Relaxed structures: Si5GeN8

One point defect at a time was put into Si5GeN8: N vacancy (site 2 of 8); Si vacancy (site 3 of 5). The perfect cell has 28 atoms. Its lattice was held, and the atoms relaxed.

A neutral Si vacancy (site 3 of 5) in Si5GeN8 (Pm), 28-atom cell, spin-polarized, relaxed in r2SCAN (VASP):
27
Lattice="0 0 5.8669 7.6594 0.0057 0 -3.8247 6.665 0" pbc="T T T"
N -1.049 2.122 0.575
Si 5.226 1.176 0.72
Si 2.221 1.578 0.725
N 3.827 2.199 0.726
Si 4.023 3.907 0.729
N 2.472 4.701 0.725
N -1.518 6.53 0.729
N 5.283 0.229 2.2
N 1.572 2.138 2.2
N 4.795 4.369 2.2
N 0.086 4.499 2.2
Si 1.694 5.166 2.2
Ge -1.45 5.5 2.2
Si 5.226 1.176 3.68
Si 2.221 1.578 3.675
N 3.827 2.199 3.674
Si 4.023 3.907 3.671
N 2.472 4.701 3.675
N -1.518 6.53 3.671
N -1.049 2.122 3.825
N 5.171 0.178 5.134
N 1.448 2.06 5.134
Si -0.153 2.694 5.134
N 0.054 4.418 5.134
N 4.793 4.387 5.134
Si 1.635 5.139 5.134
Ge -1.431 5.493 5.134

A neutral Si vacancy (site 3 of 5) in Si5GeN8 (Pm), 28-atom cell, spin-polarized, relaxed in PBEsol (Quantum ESPRESSO):
27
Lattice="0 0 5.8789 7.6798 0.0078 0 -3.8331 6.682 0" pbc="T T T"
N -1.089 2.168 0.586
Si 5.236 1.164 0.718
Si 2.198 1.607 0.747
N 3.832 2.194 0.724
Si 4.064 3.903 0.729
N 2.508 4.698 0.724
N -1.523 6.561 0.741
N 5.31 0.214 2.205
N 1.492 2.151 2.205
N 4.837 4.37 2.205
N 0.112 4.532 2.205
Si 1.717 5.154 2.205
Ge -1.426 5.508 2.205
Si 5.236 1.164 3.691
Si 2.198 1.607 3.662
N 3.832 2.194 3.685
Si 4.064 3.903 3.68
N 2.508 4.698 3.686
N -1.523 6.561 3.669
N -1.089 2.168 3.823
N 5.187 0.158 5.144
N 1.431 2.072 5.144
Si -0.179 2.706 5.144
N 0.058 4.434 5.144
N 4.84 4.396 5.144
Si 1.654 5.134 5.144
Ge -1.414 5.534 5.144
